Relaxed structures: CsO4Br

Films of CsO4Br with (001) faces were cut to different thicknesses. Each has the bulk's composition, and bare surfaces. The in-plane lattice was held at the bulk's, and all atoms relaxed.

CsO4Br (I41/amd), relaxed in r2SCAN+D3(BJ):
{"group": "I4_1/amd", "origin": 2, "cell": {"a": 5.697, "c": 14.611}, "sites": [["Br", "4b", 0, 0.25, 0.375], ["Cs", "4a", 0, 0.25, 0.875], ["O", "16h", 0, 0.0156, 0.312]]}

The (001) surface of CsO4Br (I41/amd), 7.4 Å film, relaxed in HSE06:
12
Lattice="5.8476 0 0 0 5.8476 0 0 0 18.545" pbc="T T F"
O 2.924 1.596 6.514
O 2.924 4.251 6.514
Cs 0 0 7.424
Br 2.924 2.924 7.421
O 1.594 2.924 8.336
O 4.253 2.924 8.336
O 1.594 0 10.209
O 4.253 0 10.209
Br 2.924 0 11.124
Cs 0 2.924 11.121
O 2.924 1.328 12.031
O 2.924 4.52 12.031

The (001) surface of CsO4Br (I41/amd), 7.4 Å film, relaxed in PBEsol:
12
Lattice="5.7153 0 0 0 5.7153 0 0 0 18.545" pbc="T T F"
O 2.858 1.509 6.52
O 2.858 4.206 6.52
Br 2.858 2.858 7.437
Cs 0 0 7.453
O 1.506 2.858 8.364
O 4.209 2.858 8.364
O 1.506 0 10.181
O 4.209 0 10.181
Br 2.858 0 11.108
Cs 0 2.858 11.092
O 2.858 1.348 12.025
O 2.858 4.367 12.025

The (001) surface of CsO4Br (I41/amd), 7.4 Å film, relaxed in r2SCAN:
12
Lattice="5.7358 0 0 0 5.7358 0 0 0 18.545" pbc="T T F"
O 2.868 1.529 6.553
O 2.868 4.206 6.553
Cs 0 0 7.424
Br 2.868 2.868 7.467
O 1.527 2.868 8.388
O 4.209 2.868 8.388
O 1.527 0 10.157
O 4.209 0 10.157
Br 2.868 0 11.078
Cs 0 2.868 11.121
O 2.868 1.339 11.992
O 2.868 4.397 11.992

The (001) surface of CsO4Br (I41/amd), 7.4 Å film, relaxed in r2SCAN+D3(BJ):
12
Lattice="5.6962 0 0 0 5.6962 0 0 0 18.545" pbc="T T F"
O 2.848 1.511 6.569
O 2.848 4.185 6.569
Cs 0 0 7.419
Br 2.848 2.848 7.484
O 1.508 2.848 8.405
O 4.188 2.848 8.405
O 1.508 0 10.14
O 4.188 0 10.14
Br 2.848 0 11.061
Cs 0 2.848 11.126
O 2.848 1.337 11.976
O 2.848 4.359 11.976

The (001) surface of CsO4Br (I41/amd), 11.1 Å film, relaxed in HSE06:
18
Lattice="5.8476 0 0 0 5.8476 0 0 0 22.2416" pbc="T T F"
O 2.924 1.596 6.489
O 2.924 4.252 6.489
Cs 0 0 7.408
Br 2.924 2.924 7.395
O 1.595 2.924 8.311
O 4.253 2.924 8.311
O 1.598 0 10.208
O 4.249 0 10.208
Br 2.924 0 11.121
Cs 0 2.924 11.121
O 2.924 1.325 12.033
O 2.924 4.522 12.033
O 0 1.329 13.93
O 0 4.519 13.93
Br 0 0 14.846
Cs 2.924 2.924 14.834
O 1.328 0 15.752
O 4.519 0 15.752

The (001) surface of CsO4Br (I41/amd), 11.1 Å film, relaxed in PBEsol:
18
Lattice="5.7153 0 0 0 5.7153 0 0 0 22.2416" pbc="T T F"
O 2.858 1.509 6.516
O 2.858 4.206 6.516
Br 2.858 2.858 7.433
Cs 0 0 7.453
O 1.507 2.858 8.36
O 4.208 2.858 8.36
O 1.511 0 10.197
O 4.204 0 10.197
Br 2.858 0 11.121
Cs 0 2.858 11.121
O 2.858 1.347 12.044
O 2.858 4.369 12.044
O 0 1.351 13.881
O 0 4.365 13.881
Br 0 0 14.809
Cs 2.858 2.858 14.789
O 1.349 0 15.726
O 4.367 0 15.726

The (001) surface of CsO4Br (I41/amd), 11.1 Å film, relaxed in r2SCAN:
18
Lattice="5.7358 0 0 0 5.7358 0 0 0 22.2416" pbc="T T F"
O 2.868 1.528 6.54
O 2.868 4.207 6.54
Cs 0 0 7.443
Br 2.868 2.868 7.453
O 1.528 2.868 8.376
O 4.208 2.868 8.376
O 1.532 0 10.2
O 4.204 0 10.2
Br 2.868 0 11.121
Cs 0 2.868 11.121
O 2.868 1.336 12.041
O 2.868 4.4 12.041
O 0 1.34 13.866
O 0 4.396 13.866
Br 0 0 14.789
Cs 2.868 2.868 14.798
O 1.339 0 15.702
O 4.396 0 15.702

The (001) surface of CsO4Br (I41/amd), 11.1 Å film, relaxed in r2SCAN+D3(BJ):
18
Lattice="5.6962 0 0 0 5.6962 0 0 0 22.2416" pbc="T T F"
O 2.848 1.509 6.565
O 2.848 4.187 6.565
Cs 0 0 7.457
Br 2.848 2.848 7.478
O 1.509 2.848 8.401
O 4.187 2.848 8.401
O 1.513 0 10.2
O 4.183 0 10.2
Br 2.848 0 11.121
Cs 0 2.848 11.121
O 2.848 1.335 12.042
O 2.848 4.361 12.042
O 0 1.339 13.841
O 0 4.357 13.841
Br 0 0 14.764
Cs 2.848 2.848 14.784
O 1.339 0 15.677
O 4.358 0 15.677

The (001) surface of CsO4Br (I41/amd), 14.8 Å film, relaxed in HSE06:
24
Lattice="5.8476 0 0 0 5.8476 0 0 0 25.9382" pbc="T T F"
O 2.924 1.596 6.473
O 2.924 4.252 6.473
Cs 0 0 7.388
Br 2.924 2.924 7.379
O 1.595 2.924 8.295
O 4.253 2.924 8.295
O 1.598 0 10.185
O 4.25 0 10.185
Br 2.924 0 11.098
Cs 0 2.924 11.101
O 2.924 1.325 12.011
O 2.924 4.523 12.011
O 0 1.325 13.927
O 0 4.523 13.927
Br 0 0 14.84
Cs 2.924 2.924 14.837
O 1.326 0 15.753
O 4.522 0 15.753
O 1.329 2.924 17.643
O 4.519 2.924 17.643
Cs 2.924 0 18.55
Br 0 2.924 18.559
O 0 1.596 19.465
O 0 4.252 19.465

The (001) surface of CsO4Br (I41/amd), 14.8 Å film, relaxed in PBEsol:
24
Lattice="5.7153 0 0 0 5.7153 0 0 0 25.9382" pbc="T T F"
O 2.858 1.509 6.535
O 2.858 4.206 6.535
Cs 0 0 7.466
Br 2.858 2.858 7.452
O 1.507 2.858 8.379
O 4.208 2.858 8.379
O 1.511 0 10.2
O 4.205 0 10.2
Br 2.858 0 11.123
Cs 0 2.858 11.127
O 2.858 1.346 12.047
O 2.858 4.369 12.047
O 0 1.346 13.891
O 0 4.369 13.891
Br 0 0 14.815
Cs 2.858 2.858 14.811
O 1.347 0 15.738
O 4.368 0 15.738
O 1.351 2.858 17.559
O 4.365 2.858 17.559
Cs 2.858 0 18.472
Br 0 2.858 18.486
O 0 1.509 19.403
O 0 4.206 19.403

The (001) surface of CsO4Br (I41/amd), 14.8 Å film, relaxed in r2SCAN:
24
Lattice="5.7358 0 0 0 5.7358 0 0 0 25.9382" pbc="T T F"
O 2.868 1.529 6.547
O 2.868 4.207 6.547
Cs 0 0 7.441
Br 2.868 2.868 7.46
O 1.528 2.868 8.383
O 4.208 2.868 8.383
O 1.531 0 10.192
O 4.205 0 10.192
Br 2.868 0 11.112
Cs 0 2.868 11.134
O 2.868 1.335 12.034
O 2.868 4.4 12.034
O 0 1.335 13.904
O 0 4.4 13.904
Br 0 0 14.826
Cs 2.868 2.868 14.804
O 1.337 0 15.746
O 4.399 0 15.746
O 1.34 2.868 17.555
O 4.395 2.868 17.555
Cs 2.868 0 18.497
Br 0 2.868 18.478
O 0 1.529 19.391
O 0 4.207 19.391

The (001) surface of CsO4Br (I41/amd), 14.8 Å film, relaxed in r2SCAN+D3(BJ):
24
Lattice="5.6962 0 0 0 5.6962 0 0 0 25.9382" pbc="T T F"
O 2.848 1.51 6.592
O 2.848 4.186 6.592
Cs 0 0 7.469
Br 2.848 2.848 7.506
O 1.509 2.848 8.429
O 4.187 2.848 8.429
O 1.512 0 10.204
O 4.184 0 10.204
Br 2.848 0 11.124
Cs 0 2.848 11.153
O 2.848 1.334 12.045
O 2.848 4.362 12.045
O 0 1.334 13.893
O 0 4.362 13.893
Br 0 0 14.815
Cs 2.848 2.848 14.785
O 1.336 0 15.734
O 4.36 0 15.734
O 1.339 2.848 17.51
O 4.357 2.848 17.51
Br 0 2.848 18.432
Cs 2.848 0 18.469
O 0 1.51 19.346
O 0 4.186 19.346

The (001) surface of CsO4Br (I41/amd), 18.5 Å film, relaxed in HSE06:
30
Lattice="5.8476 0 0 0 5.8476 0 0 0 29.6347" pbc="T T F"
O 2.924 1.596 6.47
O 2.924 4.252 6.47
Cs 0 0 7.381
Br 2.924 2.924 7.376
O 1.595 2.924 8.292
O 4.253 2.924 8.292
O 1.598 0 10.178
O 4.25 0 10.178
Br 2.924 0 11.09
Cs 0 2.924 11.093
O 2.924 1.325 12.004
O 2.924 4.523 12.004
O 0 1.325 13.904
O 0 4.522 13.904
Br 0 0 14.817
Cs 2.924 2.924 14.817
O 1.325 0 15.73
O 4.522 0 15.73
O 1.325 2.924 17.631
O 4.523 2.924 17.631
Cs 2.924 0 18.542
Br 0 2.924 18.544
O 0 1.598 19.457
O 0 4.25 19.457
O 2.924 1.595 21.343
O 2.924 4.253 21.343
Cs 0 0 22.254
Br 2.924 2.924 22.259
O 1.596 2.924 23.165
O 4.252 2.924 23.165

The (001) surface of CsO4Br (I41/amd), 18.5 Å film, relaxed in PBEsol:
30
Lattice="5.7153 0 0 0 5.7153 0 0 0 29.6347" pbc="T T F"
O 2.858 1.509 6.522
O 2.858 4.206 6.522
Br 2.858 2.858 7.439
Cs 0 0 7.455
O 1.507 2.858 8.366
O 4.208 2.858 8.366
O 1.511 0 10.195
O 4.205 0 10.195
Br 2.858 0 11.119
Cs 0 2.858 11.121
O 2.858 1.346 12.042
O 2.858 4.369 12.042
O 0 1.347 13.893
O 0 4.369 13.893
Br 0 0 14.817
Cs 2.858 2.858 14.817
O 1.347 0 15.742
O 4.369 0 15.742
O 1.346 2.858 17.592
O 4.369 2.858 17.592
Cs 2.858 0 18.514
Br 0 2.858 18.516
O 0 1.511 19.44
O 0 4.205 19.44
O 2.858 1.507 21.269
O 2.858 4.208 21.269
Cs 0 0 22.18
Br 2.858 2.858 22.196
O 1.509 2.858 23.113
O 4.206 2.858 23.113

The (001) surface of CsO4Br (I41/amd), 18.5 Å film, relaxed in r2SCAN:
30
Lattice="5.7358 0 0 0 5.7358 0 0 0 29.6347" pbc="T T F"
O 2.868 1.529 6.546
O 2.868 4.207 6.546
Cs 0 0 7.443
Br 2.868 2.868 7.459
O 1.528 2.868 8.381
O 4.208 2.868 8.381
O 1.531 0 10.198
O 4.205 0 10.198
Br 2.868 0 11.118
Cs 0 2.868 11.13
O 2.868 1.336 12.039
O 2.868 4.4 12.039
O 0 1.336 13.897
O 0 4.4 13.897
Br 0 0 14.817
Cs 2.868 2.868 14.817
O 1.336 0 15.738
O 4.4 0 15.738
O 1.336 2.868 17.595
O 4.4 2.868 17.595
Cs 2.868 0 18.504
Br 0 2.868 18.517
O 0 1.531 19.437
O 0 4.205 19.437
O 2.868 1.528 21.253
O 2.868 4.208 21.253
Cs 0 0 22.191
Br 2.868 2.868 22.176
O 1.529 2.868 23.089
O 4.207 2.868 23.089

The (001) surface of CsO4Br (I41/amd), 18.5 Å film, relaxed in r2SCAN+D3(BJ):
30
Lattice="5.6962 0 0 0 5.6962 0 0 0 29.6347" pbc="T T F"
O 2.848 1.509 6.612
O 2.848 4.187 6.612
Cs 0 0 7.495
Br 2.848 2.848 7.525
O 1.509 2.848 8.447
O 4.187 2.848 8.447
O 1.512 0 10.233
O 4.184 0 10.233
Br 2.848 0 11.152
Cs 0 2.848 11.17
O 2.848 1.334 12.074
O 2.848 4.362 12.074
O 0 1.335 13.897
O 0 4.361 13.897
Br 0 0 14.817
Cs 2.848 2.848 14.817
O 1.335 0 15.737
O 4.361 0 15.737
O 1.334 2.848 17.561
O 4.362 2.848 17.561
Cs 2.848 0 18.464
Br 0 2.848 18.483
O 0 1.512 19.402
O 0 4.184 19.402
O 2.848 1.509 21.187
O 2.848 4.187 21.187
Cs 0 0 22.139
Br 2.848 2.848 22.11
O 1.509 2.848 23.023
O 4.187 2.848 23.023
